Relaxed structures from a DFT study of As on Al's site in AlN (P63mc)

They can include metastable forms and reference structures, such as a clean host or a free molecule. Learned potentials proposed many of the starting structures, and made any amorphous part.

A periodic cell (Al31AsN32, charge +2), relaxed in r2SCAN:
64
Lattice="7.7677 2.6908 -4.9791 -1.5535 8.0724 -4.9791 7.7677 2.6908 4.9791" pbc="T T T"
N 7.762 9.87 -8.053
N 4.661 9.868 -8.05
Al 6.214 8.965 -7.458
N 7.768 6.214 -5.551
N 4.659 6.279 -5.566
N 3.095 8.968 -5.563
N 6.22 8.954 -5.559
N 9.307 8.961 -5.563
N 10.874 11.676 -5.564
Al 4.625 4.517 -4.954
As 7.767 4.483 -4.966
Al 3.101 7.179 -4.967
Al 6.168 7.19 -4.955
Al 9.364 7.195 -4.955
Al 4.66 9.858 -4.975
Al 7.763 9.863 -4.968
Al 10.868 9.869 -4.976
Al 12.431 12.509 -4.953
N 1.55 4.485 -3.07
N 4.663 4.487 -3.072
N 7.767 4.485 -3.127
N 10.867 4.487 -3.075
N 3.104 7.177 -3.069
N 6.213 7.171 -3.072
N 9.319 7.173 -3.072
N 12.428 7.174 -3.067
N 4.658 9.869 -3.07
N 7.764 9.868 -3.063
N 10.872 9.867 -3.077
N 13.983 9.866 -3.067
Al 3.104 3.589 -2.484
Al 6.169 3.562 -2.463
Al 9.366 3.561 -2.462
Al 1.556 6.279 -2.485
Al 4.652 6.282 -2.472
Al 7.767 6.33 -2.463
Al 10.878 6.28 -2.479
Al 3.108 8.967 -2.485
Al 6.21 8.97 -2.484
Al 9.326 8.977 -2.486
Al 12.422 8.972 -2.491
Al 10.87 11.652 -2.486
N 1.499 0.928 -0.572
N 3.108 3.589 -0.584
N 6.225 3.588 -0.585
N 9.315 3.591 -0.584
N 4.656 6.28 -0.578
N 7.772 6.268 -0.584
N 10.89 6.28 -0.581
N 14.036 6.31 -0.573
N 6.213 8.967 -0.583
N 9.315 8.98 -0.584
Al 3.144 1.822 0.022
Al 4.663 4.494 0.007
Al 7.769 4.483 0.009
Al 10.875 4.489 0.011
Al 6.206 7.168 0.007
Al 9.327 7.179 0.004
Al 7.76 9.82 0.023
N 7.764 4.485 1.908
N 10.871 4.486 1.916
Al 6.212 3.589 2.433
Al 9.319 3.589 2.437
Al 7.766 6.277 2.433

A periodic cell (Al31AsN32), relaxed in r2SCAN:
64
Lattice="7.7677 2.6908 -4.9791 -1.5535 8.0724 -4.9791 7.7677 2.6908 4.9791" pbc="T T T"
N 4.663 9.899 -8.055
N 7.771 9.89 -8.057
Al 3.114 8.971 -7.46
Al 6.215 8.993 -7.459
N 7.759 6.282 -5.689
N 4.659 6.279 -5.552
N 3.096 8.947 -5.562
N 9.325 8.946 -5.559
N 6.217 8.965 -5.558
N 10.896 11.668 -5.558
Al 4.658 4.491 -4.98
As 7.765 4.484 -4.986
Al 3.108 7.174 -4.958
Al 6.207 7.174 -4.98
Al 9.314 7.165 -4.978
Al 10.87 9.868 -4.974
Al 12.434 12.566 -4.979
Al 4.642 9.829 -4.943
Al 7.782 9.83 -4.939
N 1.582 4.503 -3.062
N 4.687 4.476 -3.077
N 10.855 4.469 -3.077
N 3.114 7.171 -3.06
N 6.234 7.157 -3.076
N 9.294 7.157 -3.075
N 12.387 7.19 -3.056
N 4.658 9.831 -3.063
N 7.764 9.833 -3.057
N 10.867 9.87 -3.074
N 13.949 9.894 -3.056
Al 3.117 3.595 -2.474
Al 1.556 6.283 -2.476
Al 4.675 6.27 -2.48
Al 10.854 6.265 -2.479
Al 3.104 8.965 -2.476
Al 6.213 8.956 -2.474
Al 9.322 8.962 -2.481
Al 12.416 8.976 -2.473
Al 9.347 3.572 -2.35
Al 6.189 3.576 -2.348
N 7.769 4.483 -2.275
Al 7.765 6.305 -2.347
N 1.556 0.895 -0.708
N 13.973 6.283 -0.71
N 3.082 3.581 -0.577
N 4.659 6.279 -0.58
N 10.879 6.277 -0.578
N 6.207 8.993 -0.578
N 9.334 8.989 -0.583
N 6.1 3.524 -0.459
N 9.432 3.523 -0.46
N 7.765 6.408 -0.458
Al 7.765 4.486 -0.235
Al 3.111 1.794 -0.004
Al 4.614 4.49 0.039
Al 10.912 4.489 0.041
Al 6.186 7.212 0.04
Al 9.344 7.209 0.036
Al 7.77 9.862 -0.005
N 7.763 4.486 1.783
N 10.901 4.503 1.923
Al 6.222 3.595 2.349
Al 7.765 6.267 2.35
Al 9.307 3.595 2.354

A periodic cell (Al31AsN32, charge -2), relaxed in r2SCAN:
64
Lattice="7.7677 2.6908 -4.9791 -1.5535 8.0724 -4.9791 7.7677 2.6908 4.9791" pbc="T T T"
N 4.658 9.888 -8.054
N 7.775 9.897 -8.051
Al 6.209 8.996 -7.465
Al 3.102 8.984 -7.449
N 7.737 6.432 -5.734
N 4.636 6.277 -5.554
N 3.092 8.965 -5.554
N 6.207 8.973 -5.574
N 9.333 8.914 -5.542
N 10.873 11.581 -5.537
Al 3.094 7.189 -4.956
Al 6.199 7.167 -4.999
Al 4.639 9.838 -4.964
Al 7.789 9.808 -4.952
Al 10.86 9.828 -4.957
Al 12.392 12.584 -4.998
Al 9.313 7.08 -4.936
As 8.196 4.73 -4.758
N 1.564 4.501 -3.074
N 4.677 4.484 -3.088
N 3.112 7.166 -3.06
N 6.244 7.152 -3.084
N 12.38 7.216 -3.106
N 4.68 9.806 -3.105
N 7.769 9.825 -3.077
N 10.867 9.878 -3.056
N 13.933 9.903 -3.08
N 10.919 4.477 -3.019
N 9.323 7.203 -3.019
Al 3.113 3.598 -2.493
Al 1.557 6.268 -2.457
Al 4.676 6.266 -2.495
Al 6.217 8.96 -2.485
Al 9.325 8.983 -2.458
Al 12.415 8.973 -2.473
Al 6.201 3.584 -2.413
Al 9.38 3.59 -2.352
Al 7.794 6.314 -2.358
Al 10.884 6.282 -2.446
Al 3.143 8.965 -2.442
N 7.782 4.484 -2.3
N 1.692 0.811 -0.751
N 13.624 6.083 -0.797
N 3.124 3.604 -0.616
N 4.661 6.281 -0.598
N 10.796 6.28 -0.56
N 6.197 8.991 -0.586
N 9.322 8.986 -0.566
N 6.113 3.529 -0.504
N 9.42 3.513 -0.465
N 7.738 6.395 -0.468
Al 7.756 4.475 -0.218
Al 3.061 1.832 0.036
Al 4.633 4.492 0.01
Al 10.921 4.484 0.021
Al 12.415 7.141 -0.024
Al 6.169 7.217 0.025
Al 9.309 7.209 0.036
Al 7.756 9.875 -0.011
N 7.742 4.474 1.801
N 10.896 4.507 1.898
Al 6.181 3.568 2.433
Al 9.302 3.588 2.37
Al 7.743 6.265 2.374

A periodic cell (Al31AsN32, charge -3, atomic moments summing to 0.6 μB), relaxed in r2SCAN:
64
Lattice="7.7677 2.6908 -4.9791 -1.5535 8.0724 -4.9791 7.7677 2.6908 4.9791" pbc="T T T"
N 7.8 9.836 -8.015
N 4.656 9.888 -8.036
Al 3.095 8.987 -7.445
Al 6.213 8.984 -7.45
N 7.711 6.55 -5.731
N 6.181 9.004 -5.568
N 4.63 6.291 -5.549
N 9.36 8.931 -5.534
N 3.106 8.971 -5.548
N 10.906 11.597 -5.524
Al 9.267 7.079 -4.955
Al -0.013 7.201 -4.968
Al 3.085 7.194 -4.958
Al 6.203 7.188 -4.992
Al 7.788 9.816 -4.995
Al 4.634 9.854 -4.954
Al 12.433 12.635 -4.979
Al 10.87 9.844 -4.948
As 8.292 4.31 -4.584
N 1.574 4.488 -3.073
N 4.662 4.487 -3.08
N 3.113 7.172 -3.059
N 6.22 7.175 -3.073
N 12.369 7.233 -3.108
N 4.689 9.827 -3.098
N 7.771 9.811 -3.125
N 13.917 9.9 -3.089
N 10.967 4.488 -2.996
N 9.312 7.18 -3.038
N 10.858 9.88 -3.048
Al 3.102 3.581 -2.49
Al 4.67 6.274 -2.493
Al 6.224 8.98 -2.489
Al 9.313 8.974 -2.464
Al 12.409 8.983 -2.466
Al 6.181 3.582 -2.399
Al 9.351 3.605 -2.445
Al 1.572 6.249 -2.439
Al 7.766 6.332 -2.372
Al 10.885 6.283 -2.446
Al 3.166 8.972 -2.425
N 7.726 4.523 -2.281
N 1.84 0.727 -0.865
N 13.591 6.11 -0.809
N 3.096 3.586 -0.603
N 4.655 6.281 -0.6
N 10.786 6.293 -0.567
N 6.204 8.998 -0.592
N 9.325 8.968 -0.567
N 6.093 3.542 -0.492
N 9.412 3.531 -0.512
N 7.73 6.414 -0.474
Al 7.748 4.496 -0.226
Al 3.054 1.806 0.047
Al 4.606 4.495 0.013
Al 10.927 4.49 -0.019
Al 6.164 7.226 0.025
Al 9.301 7.207 0.044
Al 12.394 7.16 -0.021
N 7.747 4.487 1.797
N 10.914 4.514 1.854
Al 9.322 3.582 2.32
Al 6.18 3.591 2.429
Al 7.739 6.278 2.435

A periodic cell (Al31AsN32, charge -1, atomic moments summing to 0.6 μB), relaxed in r2SCAN:
64
Lattice="7.7677 2.6908 -4.9791 -1.5535 8.0724 -4.9791 7.7677 2.6908 4.9791" pbc="T T T"
N 4.649 9.881 -8.054
N 7.763 9.89 -8.062
Al 3.101 8.97 -7.458
Al 6.201 8.99 -7.466
N 7.752 6.38 -5.725
N 4.643 6.274 -5.557
N 3.096 8.95 -5.561
N 9.326 8.94 -5.559
N 6.207 8.968 -5.569
N 10.877 11.628 -5.554
Al 9.313 7.144 -4.966
Al 3.097 7.174 -4.963
Al 6.197 7.169 -4.997
Al 4.637 9.833 -4.95
Al 7.778 9.82 -4.953
Al 10.861 9.854 -4.971
Al 12.408 12.583 -4.989
As 8.066 4.656 -4.854
N 1.565 4.499 -3.076
N 4.664 4.478 -3.08
N 10.876 4.468 -3.056
N 3.105 7.165 -3.066
N 6.229 7.151 -3.087
N 9.298 7.174 -3.057
N 12.378 7.194 -3.078
N 4.659 9.821 -3.08
N 7.759 9.823 -3.075
N 10.857 9.867 -3.071
N 13.931 9.893 -3.074
Al 3.104 3.592 -2.487
Al 1.548 6.274 -2.476
Al 4.666 6.264 -2.491
Al 10.857 6.269 -2.47
Al 3.114 8.959 -2.465
Al 6.206 8.955 -2.483
Al 9.315 8.966 -2.474
Al 12.406 8.967 -2.475
Al 6.171 3.567 -2.385
Al 9.348 3.578 -2.362
Al 7.766 6.302 -2.362
N 7.749 4.472 -2.31
N 1.645 0.843 -0.744
N 13.803 6.188 -0.717
N 3.092 3.587 -0.595
N 4.652 6.275 -0.591
N 10.833 6.275 -0.578
N 6.196 8.986 -0.586
N 9.322 8.981 -0.58
N 6.094 3.52 -0.489
N 9.411 3.521 -0.472
N 7.744 6.391 -0.473
Al 7.743 4.473 -0.229
Al 3.101 1.803 0.009
Al 4.618 4.486 0.028
Al 10.906 4.485 0.024
Al 6.171 7.21 0.027
Al 9.321 7.201 0.028
Al 12.422 7.154 -0.013
Al 7.757 9.863 -0.016
N 7.743 4.477 1.792
N 10.892 4.501 1.904
Al 6.199 3.582 2.429
Al 9.297 3.587 2.352
Al 7.745 6.266 2.352

A periodic cell (Al31AsN32, charge +1, atomic moments summing to 0.7 μB), relaxed in r2SCAN:
64
Lattice="7.7677 2.6908 -4.9791 -1.5535 8.0724 -4.9791 7.7677 2.6908 4.9791" pbc="T T T"
N 4.659 9.87 -8.04
N 7.767 9.867 -8.038
Al 3.106 8.965 -7.452
Al 6.212 8.97 -7.45
N 4.664 6.276 -5.55
N 7.768 6.365 -5.575
N 3.121 8.968 -5.554
N 6.213 8.98 -5.554
N 9.323 8.979 -5.555
N 10.867 11.652 -5.554
Al 4.614 4.497 -4.95
As 7.766 4.484 -4.983
Al 0.012 7.129 -4.95
Al 3.105 7.176 -4.963
Al 6.179 7.209 -4.95
Al 9.352 7.209 -4.952
Al 4.664 9.866 -4.962
Al 7.768 9.862 -4.962
Al 10.872 9.867 -4.96
Al 12.413 12.512 -4.951
N 1.557 4.487 -3.067
N 4.659 4.485 -3.059
N 10.873 4.484 -3.059
N 3.106 7.175 -3.066
N 6.212 7.176 -3.059
N 9.317 7.174 -3.061
N 12.417 7.18 -3.067
N 4.659 9.862 -3.066
N 7.766 9.859 -3.064
N 10.872 9.867 -3.061
N 13.972 9.872 -3.067
N 7.767 4.484 -3.016
Al 3.102 3.586 -2.473
Al 1.56 6.277 -2.473
Al 4.655 6.281 -2.47
Al 10.873 6.278 -2.471
Al 3.111 8.963 -2.473
Al 6.212 8.973 -2.473
Al 9.324 8.971 -2.473
Al 12.424 8.971 -2.475
Al 6.18 3.57 -2.445
Al 9.354 3.568 -2.443
Al 7.765 6.316 -2.445
N 1.627 0.853 -0.595
N 3.104 3.586 -0.572
N 6.214 3.592 -0.557
N 9.317 3.59 -0.555
N 13.906 6.233 -0.596
N 4.655 6.281 -0.574
N 7.762 6.276 -0.557
N 10.864 6.273 -0.575
N 6.213 8.972 -0.571
N 9.329 8.958 -0.575
Al 3.154 1.805 0.029
Al 4.655 4.495 0.015
Al 7.765 4.486 0.027
Al 10.879 4.486 0.017
Al 6.202 7.174 0.015
Al 9.322 7.171 0.016
N 7.764 4.486 1.944
N 10.88 4.488 1.915
Al 6.194 3.58 2.462
Al 9.336 3.579 2.461
Al 7.765 6.299 2.462

A periodic cell (Al31AsN32, charge -1, atomic moments summing to 0.6 μB), relaxed in r2SCAN:
64
Lattice="7.7677 2.6908 -4.9791 -1.5535 8.0724 -4.9791 7.7677 2.6908 4.9791" pbc="T T T"
N 4.646 9.891 -8.03
N 7.777 9.882 -8.025
Al 3.101 8.986 -7.45
Al 6.209 8.994 -7.447
N 4.645 6.302 -5.553
N 7.756 6.506 -5.647
N 3.129 8.984 -5.556
N 6.198 9.017 -5.557
N 9.343 9.001 -5.552
N 10.878 11.657 -5.554
Al -0.009 7.188 -4.96
Al 3.094 7.197 -4.966
Al 6.214 7.206 -4.979
Al 9.299 7.199 -4.975
Al 4.657 9.877 -4.957
Al 7.774 9.857 -4.961
Al 10.872 9.887 -4.961
Al 12.429 12.581 -4.962
As 7.755 4.107 -4.831
N 1.567 4.508 -3.075
N 4.666 4.5 -3.074
N 10.866 4.496 -3.065
N 3.104 7.193 -3.069
N 6.207 7.193 -3.071
N 9.304 7.197 -3.068
N 12.379 7.22 -3.092
N 4.655 9.865 -3.083
N 7.759 9.859 -3.08
N 10.861 9.888 -3.06
N 13.949 9.9 -3.077
N 7.769 4.517 -2.629
Al -0.009 3.616 -2.49
Al 3.101 3.607 -2.481
Al 1.559 6.285 -2.464
Al 4.661 6.298 -2.487
Al 10.853 6.299 -2.479
Al 3.112 8.985 -2.469
Al 6.205 8.986 -2.483
Al 9.312 8.988 -2.468
Al 12.417 8.996 -2.472
Al 6.186 3.592 -2.393
Al 9.345 3.587 -2.386
Al 7.759 6.333 -2.422
N 1.763 0.82 -0.72
N 13.737 6.196 -0.734
N 3.094 3.606 -0.583
N 4.652 6.301 -0.59
N 10.825 6.293 -0.585
N 6.206 8.982 -0.591
N 9.323 8.974 -0.571
N 6.158 3.595 -0.507
N 9.362 3.582 -0.503
N 7.747 6.351 -0.523
Al 7.761 4.515 -0.061
Al 3.14 1.816 0.002
Al 4.621 4.521 0.013
Al 10.901 4.509 0.014
Al 6.19 7.207 0.022
Al 9.306 7.201 0.027
Al 12.375 7.197 -0.006
N 7.758 4.505 1.879
N 10.9 4.522 1.891
Al 6.177 3.61 2.413
Al 9.336 3.606 2.415

A periodic cell (Al31AsN32, charge -4), relaxed in r2SCAN:
64
Lattice="7.7677 2.6908 -4.9791 -1.5535 8.0724 -4.9791 7.7677 2.6908 4.9791" pbc="T T T"
N 4.676 9.884 -8.051
N 7.78 9.904 -8.049
Al 3.116 9.007 -7.436
Al 6.234 9.003 -7.445
N 4.553 6.375 -5.553
N 7.83 6.491 -5.591
N 3.184 9.024 -5.551
N 6.246 8.991 -5.564
N 9.354 8.947 -5.547
N 10.863 11.472 -5.522
As 6.995 4.429 -5.289
Al 4.603 4.524 -4.978
Al 6.215 7.127 -4.976
Al -0.015 7.284 -4.989
Al 3.052 7.256 -4.95
Al 4.713 9.901 -4.973
Al 7.817 9.855 -4.96
Al 12.368 12.518 -4.97
Al 9.354 7.173 -4.936
Al 10.874 9.788 -4.922
N 3.101 7.23 -3.055
N 6.217 7.197 -3.065
N 12.415 7.255 -3.115
N 4.725 9.878 -3.111
N 7.793 9.851 -3.082
N 13.962 9.902 -3.053
N 1.536 4.52 -3.032
N 4.617 4.527 -3.046
N 10.935 4.528 -3.048
N 9.358 7.214 -3.045
N 10.87 9.885 -3.032
Al 3.096 3.614 -2.472
Al 6.257 3.656 -2.549
N 7.852 4.546 -2.46
Al 1.56 6.303 -2.456
Al 4.655 6.311 -2.483
Al 6.234 9 -2.489
Al 9.393 3.619 -2.427
Al 7.796 6.342 -2.427
Al 10.933 6.313 -2.403
Al 9.327 8.993 -2.422
Al 12.43 8.994 -2.442
Al 3.175 9.054 -2.401
N 13.094 5.752 -0.882
N 1.898 0.811 -0.737
N 3.135 3.616 -0.573
N 6.178 3.577 -0.595
N 4.675 6.285 -0.583
N 6.203 9.008 -0.583
N 9.472 3.541 -0.542
N 10.686 6.35 -0.541
N 7.715 6.42 -0.537
N 9.298 8.991 -0.536
Al 7.824 4.514 -0.27
Al 3.155 1.82 0.009
Al 4.691 4.493 0
Al 10.988 4.543 -0.018
Al 6.187 7.225 0.037
Al 9.238 7.235 0.075
N 7.843 4.503 1.696
N 10.944 4.546 1.87
Al 9.359 3.628 2.451
Al 6.24 3.659 2.523
Al 7.751 6.216 2.519

A periodic cell (Al77AsN78, charge +2), relaxed in r2SCAN:
156
Lattice="10.8748 2.6908 4.9791 6.2141 5.3816 -9.9581 -1.5535 8.0724 9.9581" pbc="T T T"
Al 7.814 6.251 -7.444
N 4.673 6.283 -5.572
N 7.76 6.282 -5.573
N 10.873 6.281 -5.563
Al 4.665 4.482 -4.967
Al 7.767 4.48 -4.964
Al 6.217 7.174 -4.95
Al 9.323 7.177 -4.963
Al 12.424 7.174 -4.967
N 4.662 4.486 -3.072
N 7.77 4.484 -3.069
N 6.217 7.174 -3.065
N 9.321 7.174 -3.069
N 12.431 7.177 -3.07
N 15.538 7.178 -3.077
N 7.767 9.865 -3.071
N 10.878 9.866 -3.075
N 13.987 9.868 -3.077
Al 3.113 3.591 -2.492
Al 6.216 3.586 -2.483
Al 4.662 6.278 -2.477
Al 7.771 6.276 -2.476
Al 10.875 6.279 -2.482
Al 13.975 6.271 -2.479
Al 15.489 8.942 -2.463
Al 6.216 8.968 -2.477
Al 9.323 8.969 -2.482
Al 12.42 8.967 -2.478
N 1.495 0.93 -0.579
N 3.107 3.587 -0.587
N 6.212 3.583 -0.582
N 4.657 6.279 -0.58
N 7.768 6.279 -0.576
N 10.877 6.283 -0.578
N 13.987 6.281 -0.582
N 6.215 8.971 -0.58
N 9.322 8.974 -0.582
N 12.434 8.972 -0.583
N 4.659 11.66 -0.588
N 7.761 11.674 -0.586
N 10.874 11.661 -0.584
N 13.984 11.658 -0.582
Al 3.148 1.823 0.021
Al 1.599 4.504 0.021
Al 4.672 4.49 0.005
Al 7.763 4.484 -0.002
Al 10.876 4.483 -0.026
Al 3.104 7.177 0.005
Al 6.213 7.176 0.007
Al 9.319 7.181 -0.001
Al 12.434 7.18 0
Al 4.658 9.852 0.006
Al 7.769 9.866 0.006
Al 10.877 9.869 0.007
Al 13.983 9.868 0.014
Al 6.208 12.505 0.021
Al 9.326 12.553 0.01
Al 12.427 12.554 0.01
N 0 1.794 1.837
N 3.103 1.795 1.902
N 1.553 4.48 1.901
N 4.66 4.484 1.904
N 7.769 4.484 1.91
N 10.874 4.485 1.892
N 3.105 7.174 1.903
N 6.212 7.176 1.906
N 9.32 7.175 1.911
N 12.427 7.173 1.911
N 4.659 9.866 1.903
N 7.765 9.866 1.905
N 10.875 9.865 1.907
N 13.985 9.863 1.909
N 6.21 12.559 1.902
N 9.318 12.558 1.907
N 12.428 12.556 1.909
N 15.538 12.554 1.907
Al 9.323 3.588 2.419
Al 10.873 6.277 2.418
Al 3.115 3.592 2.506
Al 6.211 3.586 2.49
Al 1.556 6.287 2.501
Al 4.659 6.28 2.497
Al 7.759 6.283 2.488
Al 3.107 8.967 2.498
Al 6.212 8.969 2.497
Al 9.321 8.975 2.489
Al 12.428 8.973 2.489
Al 4.66 11.648 2.507
Al 7.775 11.653 2.501
Al 10.874 11.659 2.494
Al 13.982 11.658 2.495
Al 9.331 14.347 2.499
Al 12.424 14.347 2.488
N 0.002 3.574 4.386
N 3.109 3.584 4.396
N 6.229 3.585 4.393
N 9.38 3.622 4.401
N 10.873 6.211 4.401
N 1.555 6.271 4.396
N 4.662 6.274 4.396
N 7.767 6.278 4.392
N 3.109 8.967 4.396
N 6.217 8.97 4.396
N 9.329 8.958 4.393
N 12.416 8.957 4.393
N 4.663 11.661 4.397
N 7.768 11.662 4.397
N 10.873 11.661 4.395
N 13.976 11.66 4.395
N 12.432 14.366 4.392
Al 1.559 4.482 4.992
Al 4.66 4.485 4.987
Al 7.726 4.515 5.001
As 10.875 4.484 4.985
Al 3.108 7.174 4.984
Al 6.202 7.182 4.985
Al 9.272 7.196 5.001
Al 1.561 9.866 4.977
Al 4.661 9.864 4.986
Al 7.766 9.868 4.986
Al 10.873 9.872 4.989
Al 9.321 12.558 4.991
Al 12.424 12.557 4.985
Al 13.986 15.197 5.001
N 0 7.176 6.889
N 3.106 7.175 6.884
N 6.215 7.173 6.883
N 9.322 7.171 6.881
N 1.553 9.866 6.889
N 4.662 9.866 6.886
N 7.769 9.864 6.885
N 10.876 9.864 6.887
N 9.323 12.557 6.892
N 12.43 12.558 6.883
Al -0.001 8.97 7.396
Al 1.559 6.276 7.469
Al 4.659 6.278 7.476
Al 7.759 6.284 7.487
Al 10.875 6.332 7.494
Al 3.113 8.966 7.467
Al 6.214 8.968 7.475
Al 9.32 8.979 7.479
Al 7.769 11.658 7.476
Al 10.877 11.66 7.474
N 3.09 8.966 9.371
N 6.212 8.965 9.375
N 9.323 8.962 9.377
N 7.765 11.656 9.381
N 10.88 11.656 9.379
Al 9.319 7.171 9.97
Al 4.661 9.861 9.96
Al 7.766 9.857 9.956
Al 10.878 9.858 9.957
N 4.659 9.867 11.861
N 7.768 9.867 11.868
Al 9.321 8.961 12.445

A periodic cell (Al77AsN78), relaxed in r2SCAN:
156
Lattice="10.8748 2.6908 4.9791 6.2141 5.3816 -9.9581 -1.5535 8.0724 9.9581" pbc="T T T"
Al 7.794 6.264 -7.326
N 6.217 7.174 -7.258
N 10.9 6.282 -5.569
N 4.551 6.217 -5.447
N 7.879 6.216 -5.443
Al 6.214 7.176 -5.191
Al 12.441 7.18 -4.985
Al 4.646 4.454 -4.939
Al 9.359 7.179 -4.936
N 6.21 7.177 -3.15
N 4.657 4.457 -3.051
N 7.767 4.455 -3.052
N 9.346 7.191 -3.051
N 12.439 7.181 -3.086
N 15.542 7.204 -3.088
N 7.79 9.882 -3.051
N 10.889 9.873 -3.091
N 14.009 9.857 -3.092
Al 7.752 6.287 -2.552
Al 3.099 3.58 -2.496
Al 6.211 3.571 -2.483
Al 4.671 6.285 -2.541
Al 10.886 6.282 -2.493
Al 13.991 6.284 -2.498
Al 6.213 8.956 -2.542
Al 9.335 8.981 -2.482
Al 12.437 8.976 -2.495
Al 15.513 8.957 -2.352
N 1.549 0.899 -0.698
N 3.089 3.579 -0.594
N 6.201 3.578 -0.59
N 4.656 6.277 -0.617
N 7.756 6.285 -0.632
N 10.879 6.283 -0.598
N 13.98 6.261 -0.605
N 6.208 8.973 -0.618
N 9.316 8.983 -0.59
N 12.407 8.98 -0.598
N 4.661 11.678 -0.594
N 7.758 11.679 -0.59
N 10.868 11.666 -0.595
N 13.981 11.66 -0.584
Al 10.877 4.481 -0.056
Al 3.107 1.799 0.002
Al 1.554 4.482 -0.001
Al 4.652 4.489 -0.018
Al 7.752 4.497 -0.045
Al 3.108 7.171 -0.021
Al 6.207 7.179 -0.033
Al 9.306 7.179 -0.046
Al 12.439 7.183 -0.027
Al 4.662 9.869 -0.018
Al 7.754 9.87 -0.019
Al 10.864 9.871 -0.002
Al 13.945 9.869 0.045
Al 6.209 12.556 0.004
Al 9.318 12.56 0
N 10.873 4.483 1.833
N 3.085 1.782 1.897
N 1.532 4.468 1.893
N 4.645 4.48 1.888
N 7.752 4.494 1.857
N 3.106 7.173 1.881
N 6.208 7.178 1.878
N 9.307 7.179 1.857
N 12.435 7.18 1.871
N 4.662 9.881 1.886
N 7.76 9.872 1.885
N 10.867 9.867 1.897
N 13.955 9.879 1.932
N 6.212 12.583 1.898
N 9.316 12.56 1.899
N 12.417 12.562 1.897
N 15.51 12.572 1.93
Al 9.312 3.592 2.377
Al 10.869 6.281 2.375
Al 3.092 3.58 2.493
Al 6.208 3.592 2.467
Al 1.557 6.273 2.479
Al 4.658 6.278 2.472
Al 7.761 6.282 2.458
Al 3.113 8.97 2.469
Al 6.209 8.972 2.473
Al 9.313 8.967 2.466
Al 12.418 8.966 2.49
Al 4.661 11.676 2.493
Al 7.763 11.661 2.487
Al 10.869 11.661 2.487
Al 13.968 11.668 2.503
Al 9.317 14.353 2.491
Al 12.425 14.355 2.477
N 9.317 3.59 4.272
N 10.871 6.279 4.271
N 3.111 3.587 4.394
N 6.228 3.591 4.373
N 1.574 6.291 4.376
N 4.669 6.278 4.375
N 7.775 6.274 4.367
N 3.118 8.969 4.369
N 6.218 8.963 4.376
N 9.328 8.953 4.372
N 12.417 8.956 4.388
N 7.779 11.637 4.386
N 4.663 11.662 4.393
N 10.875 11.66 4.387
N 13.975 11.665 4.396
N 12.441 14.362 4.379
N 0.001 3.713 4.512
Al 1.559 9.858 4.949
Al 1.575 4.514 5.02
Al 4.667 4.487 4.968
Al 7.764 4.494 4.97
As 10.868 4.489 5.006
Al 3.118 7.182 4.966
Al 6.219 7.172 4.968
Al 9.313 7.172 4.969
Al 4.665 9.864 4.968
Al 7.774 9.851 4.967
Al 10.872 9.865 4.971
Al 6.232 12.524 5.02
Al 9.319 12.558 4.974
Al 12.427 12.562 4.974
Al 13.987 15.246 4.976
N -0.002 7.165 6.848
N 1.559 9.865 6.848
N 3.112 7.178 6.869
N 6.228 7.166 6.869
N 9.343 7.155 6.865
N 4.662 9.854 6.869
N 7.773 9.853 6.866
N 10.875 9.861 6.869
N 9.324 12.556 6.876
N 12.431 12.563 6.869
Al -0.002 8.967 7.365
Al 1.555 6.288 7.467
Al 4.666 6.281 7.461
Al 7.784 6.269 7.473
Al 3.105 8.968 7.456
Al 6.216 8.96 7.456
Al 9.324 8.957 7.457
Al 7.771 11.649 7.462
Al 10.881 11.656 7.451
Al 10.876 6.305 7.607
N 10.88 11.648 9.349
N 3.091 8.97 9.36
N 6.203 8.966 9.355
N 9.306 8.977 9.351
N 7.76 11.658 9.357
Al 10.876 9.849 9.928
Al 7.758 9.863 9.931
Al 6.21 7.175 9.954
Al 9.301 7.203 10.001
Al 4.653 9.863 9.951
N 4.654 9.867 11.85
N 7.762 9.861 11.828
Al 9.317 8.979 12.441
